Relaxed structures: Ba2YRuO6

In Ba2YRuO6, one Y atom in 4 was replaced by Ca or Hf. All runs used one cell of 40 atoms, in which the atoms and the lattice relaxed.

Ca substituting for Y in Ba2YRuO6 (Fm-3m), 1 in 4, spin-polarized, relaxed in PBEsol (VASP):
{"group": "Pm-3m", "cell": {"a": 8.31}, "sites": [["Ba", "8g", 0.248, 0.248, 0.248], ["Ca", "1a", 0, 0, 0], ["O", "6e", 0, 0, 0.2702], ["O", "6f", 0.2657, 0.5, 0.5], ["O", "12h", 0, 0.2348, 0.5], ["Ru", "1b", 0.5, 0.5, 0.5], ["Ru", "3d", 0, 0, 0.5], ["Y", "3c", 0, 0.5, 0.5]]}

Hf substituting for Y in Ba2YRuO6 (Fm-3m), 1 in 4, spin-polarized, relaxed in PBEsol (VASP):
{"group": "Pm-3m", "cell": {"a": 8.267}, "sites": [["Ba", "8g", 0.2506, 0.2506, 0.2506], ["Hf", "1a", 0, 0, 0], ["O", "6e", 0, 0, 0.2535], ["O", "6f", 0.2644, 0.5, 0.5], ["O", "12h", 0, 0.2344, 0.5], ["Ru", "1b", 0.5, 0.5, 0.5], ["Ru", "3d", 0, 0, 0.5], ["Y", "3c", 0, 0.5, 0.5]]}
